Crystal record: LaPtCu2 (R3m)

LaPtCu2 was built from LaNiCu2 (R3m) by replacing Ni by Pt.

Method
The geometry is from r2SCAN (our DFT code, 500 eV cutoff) under symmetry constraints. Values from the hybrid HSE06 (our DFT code), PBEsol (our DFT code) and the machine-learned potential PET-OMat-S follow a separate relaxation.

Computing times, on virtual CPUs of a shared AMD EPYC server
Method | k-points | One run
r2SCAN (our DFT code) | 11×11×11 | 63 s on 1 CPU
r2SCAN (VASP) | 11×11×11 | not given
PBEsol (our DFT code) | 11×11×11 | 41 s on 1 CPU
r2SCAN+rVV10 (our DFT code) | 11×11×11 | 59 s on 1 CPU
HSEsol (our DFT code) | 9×9×9 | 56 s on 6 CPUs
HSE06 (our DFT code) | 9×9×9 | 61 s on 6 CPUs
PET-OMat-S | n/a | under 1 s on 1 CPU
One run is the wall time to compute the 4-atom cell from scratch, at fixed geometry with those k-points, plus any analysis of its bands, orbitals and charges, which differs between methods.

The Fermi velocity is from interpolated bands, which at times puts it 10 to 20% too low. HSE06 tends to make a metal's bands too wide and its moments too large, so a GGA is often nearer to measurement. The density of states is a broadened average over interpolated bands, and can be 20% or more from the value at the Fermi level itself.

Structure
Trigonal, R3m (No. 160, hexagonal axes), with a = 4.266 Å, c = 14.820 Å
Pt 3a (0, 0, 0.7919)
Cu 3a (0, 0, 0.5032), 3a (0, 0, 0.1977)
La 3a (0, 0, 0.9997)

Properties
Property | r2SCAN | HSE06 | PBEsol | PET-OMat-S
Formation energy (eV/atom) | −0.543 | −0.567 | −0.455 | −0.505
Volume per atom (Å³) | 19.47 | 19.79 | 18.90 | 19.73
Bulk modulus (GPa) | n/a | n/a | 97 | 80
Density of states at E_F (states/eV per atom) | 0.41 | 0.33 | 0.46 | n/a
Shear modulus (GPa) | n/a | n/a | 34 | 28
Debye temperature from elasticity (K) | n/a | n/a | 231 | 211
Highest phonon at Γ (cm⁻¹) | 221 | 209 | 230 | 209
Mean Fermi velocity (10⁵ m/s) | 4.7 | 5.8 | 4.3 | n/a

It has no band gap in r2SCAN. It has none in HSEsol or HSE06 either. TM in the program VASP has no result, as its relaxation didn't settle in 14 steps.

Stability
At 0 K, r2SCAN finds no imaginary vibration at the zone centre.